Crystal record: Ag7CuNi4Sn4 (Pm)

The starting structure is that of Ag3Sn (Pmmn), with 1/12 of the Ag replaced by Cu and 1/3 of the Ag replaced by Ni in one ordered arrangement.

Method
We optimised the atoms and lattice with plane-wave PBE in VASP, keeping the symmetry. For comparison we relaxed it with the machine-learned potential MACE-MPA-0.

Computing times, on virtual CPUs of a shared server
Method | k-points | One run
PBE (VASP) | 6×7×3 | 2.7 min on 12 CPUs
r2SCAN (VASP) | 6×7×3 | 5.2 min on 16 CPUs
MACE-MPA-0 | n/a | under 1 s on 1 CPU
One run is the wall time to compute the 16-atom cell from scratch, at fixed geometry with those k-points, plus any analysis of its bands, orbitals and charges, which differs between methods.

The density of states is a broadened average over interpolated bands, and can be 20% or more from the value at the Fermi level itself. The properties listed below are for a state with no moment on Ni.

Structure
The crystal is monoclinic (Pm). Its primitive cell in POSCAR format:
Ag7CuNi4Sn4
1.0
-0.9809 5.7259 0
0 0 4.4469
10.6103 0.0825 0
Ni Cu Ag Sn
4 1 7 4
Direct
0.4063 0 0.196
0.2308 0 0.4281
0.1028 0.5 0.7945
0.5334 0 0.6681
0.2862 0.5 0.5694
0.9434 0.5 0.3563
0.1438 0.5 0.0513
0.7036 0 0.4306
0.6437 0.5 0.0916
0.3686 0 0.9379
0.8697 0 0.8999
0.7617 0.5 0.5907
0.9509 0 0.1869
0.417 0.5 0.329
0.0798 0 0.6577
0.5583 0.5 0.8119

Properties
Property | PBE | MACE-MPA-0
Formation energy (eV/atom) | 0.023 | 0.024
Volume per atom (Å³) | 16.91 | 16.90
Bulk modulus (GPa) | n/a | 83
Density of states within 0.4 eV of E_F (states/eV per atom) | 0.44 | n/a

It has no band gap in PBE.

Stability
At 0 K, MACE-MPA-0 finds a vibration that is very soft or unstable. In PBE it is unstable against its elements.